Monoclinic VSnSe3Te from first principles

VSnSe3Te was modelled from VPtSe3Te (Pm; itself made from PtSe2 by substitution) by replacing Pt by Sn.

Method
We optimised the atoms and lattice with plane-wave r2SCAN+D3(BJ) in VASP, keeping the symmetry. For comparison we relaxed it with rev-vdW-DF2 (VASP).

Computing times, on virtual CPUs of a shared AMD EPYC server
Method | k-points | One run
r2SCAN+D3(BJ) (VASP) | 6×10×6 | not given
r2SCAN+D3(BJ) (GPAW) | 6×10×6 | 8.9 min on 8 CPUs
rev-vdW-DF2 (VASP) | 6×10×6 | not given
HSE06+D3(BJ) (VASP) | 3×5×3 | not given
PBEsol+DMFT (w2dynamics) | 10×6×6 | not given
One run is the wall time to compute the 6-atom cell from scratch, at fixed geometry with those k-points, plus any analysis of its bands, orbitals and charges, which differs between methods. DMFT's k-points and times are for primitive cells, which can have fewer atoms, and one run covers its bands and all the iterations of its loop.

The cell's proportions changed by 23% as it relaxed. r2SCAN+D3(BJ) tends to overstate a metal's moments. The density of states is a broadened average over interpolated bands, and can be 20% or more from the value at the Fermi level itself. The spins were started parallel, and another order may lie lower.

Properties
Formation energy (eV/atom): r2SCAN+D3(BJ) gives −0.493, rev-vdW-DF2 gives −0.398
Spin moment per atom (μB): r2SCAN+D3(BJ) gives 0.23, rev-vdW-DF2 gives 0.08
Volume per atom (Å³): r2SCAN+D3(BJ) gives 25.03, rev-vdW-DF2 gives 24.59
Density of states at E_F (states/eV per atom): r2SCAN+D3(BJ) gives 0.49, rev-vdW-DF2 gives 0.57

It has no band gap in r2SCAN+D3(BJ), and the states at the Fermi level are mainly V d and Se p. Dynamical mean-field theory (PBEsol+DMFT in w2dynamics; U = 4.9 eV and J = 0.64 eV on V d; a static U of 3 eV on Se p and 2 eV on Te p) describes the paramagnet at 600 K. Such results depend on U and J, and some true Mott insulators stay metals. The paramagnet is a metal whose quasiparticles are damped, so its mass enhancement is rough. It has a mass enhancement of 2.0 and unscreened d moments of up to 1.2 μB.

Structure
The crystal is monoclinic (Pm). Its primitive cell in extended XYZ format, in Å:
6
Lattice="6.2361 0 0.0729 0 3.5316 0 0.0853 0 6.8197" pbc="T T T"
V 6.218 0 3.563
Se 4.862 1.766 2.394
Se 4.647 0 5.571
Se 1.509 1.766 4.479
Te 1.796 0 1.382
Sn 6.21 1.766 6.772